Relaxed structures: PuP

In PuP, one P atom in 16 was replaced by S, As or Te. All runs used one cell of 32 atoms, in which the atoms and the lattice relaxed.

S substituting for P in PuP (Fm-3m), 1 in 16, spin-polarized, relaxed in PBEsol:
{"group": "Im-3m", "cell": {"a": 11.14}, "sites": [["P", "6b", 0, 0, 0.5], ["P", "24h", 0, 0.2497, 0.2497], ["Pu", "8c", 0.25, 0.25, 0.25], ["Pu", "12d", 0, 0.25, 0.5], ["Pu", "12e", 0, 0, 0.2498], ["S", "2a", 0, 0, 0]]}

S substituting for P in PuP (Fm-3m), 1 in 16, spin-polarized, relaxed in LDA:
{"group": "Im-3m", "cell": {"a": 11.029}, "sites": [["P", "6b", 0, 0, 0.5], ["P", "24h", 0, 0.2498, 0.2498], ["Pu", "8c", 0.25, 0.25, 0.25], ["Pu", "12d", 0, 0.25, 0.5], ["Pu", "12e", 0, 0, 0.2496], ["S", "2a", 0, 0, 0]]}

As substituting for P in PuP (Fm-3m), 1 in 16, spin-polarized, relaxed in PBEsol:
{"group": "Im-3m", "cell": {"a": 11.171}, "sites": [["As", "2a", 0, 0, 0], ["P", "6b", 0, 0, 0.5], ["P", "24h", 0, 0.25, 0.25], ["Pu", "8c", 0.25, 0.25, 0.25], ["Pu", "12d", 0, 0.25, 0.5], ["Pu", "12e", 0, 0, 0.2536]]}

As substituting for P in PuP (Fm-3m), 1 in 16, spin-polarized, relaxed in LDA:
{"group": "Im-3m", "cell": {"a": 11.057}, "sites": [["As", "2a", 0, 0, 0], ["P", "6b", 0, 0, 0.5], ["P", "24h", 0, 0.25, 0.25], ["Pu", "8c", 0.25, 0.25, 0.25], ["Pu", "12d", 0, 0.25, 0.5], ["Pu", "12e", 0, 0, 0.2535]]}

Te substituting for P in PuP (Fm-3m), 1 in 16, spin-polarized, relaxed in PBEsol:
{"group": "Im-3m", "cell": {"a": 11.23}, "sites": [["P", "6b", 0, 0, 0.5], ["P", "24h", 0, 0.2498, 0.2498], ["Pu", "8c", 0.25, 0.25, 0.25], ["Pu", "12d", 0, 0.25, 0.5], ["Pu", "12e", 0, 0, 0.2611], ["Te", "2a", 0, 0, 0]]}

Te substituting for P in PuP (Fm-3m), 1 in 16, spin-polarized, relaxed in LDA:
{"group": "Im-3m", "cell": {"a": 11.114}, "sites": [["P", "6b", 0, 0, 0.5], ["P", "24h", 0, 0.2499, 0.2499], ["Pu", "8c", 0.25, 0.25, 0.25], ["Pu", "12d", 0, 0.25, 0.5], ["Pu", "12e", 0, 0, 0.261], ["Te", "2a", 0, 0, 0]]}
